Computed properties of VPt3Ni2SiGe2 (Pm)

This crystal was built from VPd3Ni2Si3 (Amm2; itself made from PdNiSi by substitution) by replacing 66.7% of the Si by Ge in an ordered pattern, then replacing Pd by Pt.

How was it computed?
Structure relaxed by PBEsol in the program VASP.

Computing times, on virtual CPUs of a shared server
Method | k-points | One run
PBEsol (VASP) | 8×5×6 | 2.2 min on 2 CPUs
rSCAN (VASP) | 8×5×6 | 7.6 min on 2 CPUs
One run is the wall time to compute the 9-atom cell from scratch, at fixed geometry with those k-points, plus any analysis of its bands, orbitals and charges, which differs between methods.

The cell's proportions changed by 44% as it relaxed. The density of states is a broadened average over interpolated bands, and can be 20% or more from the value at the Fermi level itself. The properties listed below are for a state with no moment on Ni.

Where are the atoms?
The crystal is monoclinic (Pm). Its primitive cell in POSCAR format:
VPt3Ni2SiGe2
1.0
2.9742 0 0
0 -3.5954 -6.591
0 6.5344 0.5383
Ge Si V Ni Pt
2 1 1 2 3
Direct
0 0.6729 0.321
0.5 0.0479 0.0255
0 0.2874 0.6533
0 0.7352 0.7318
0 0.3079 0.0207
0 0.9658 0.246
0.5 0.5888 0.9475
0.5 0.0049 0.6166
0.5 0.3892 0.4375

What does the calculation predict?
Formation energy (eV/atom): PBEsol gives −0.408
Volume per atom (Å³): PBEsol gives 13.59
Density of states at E_F (states/eV per atom): PBEsol gives 0.61

It has no band gap in PBEsol, and the states at the Fermi level are mainly V d, Ni d and Pt d. The machine-learned potential MACE-MPA-0 has no result, as it relaxes the crystal to another structure.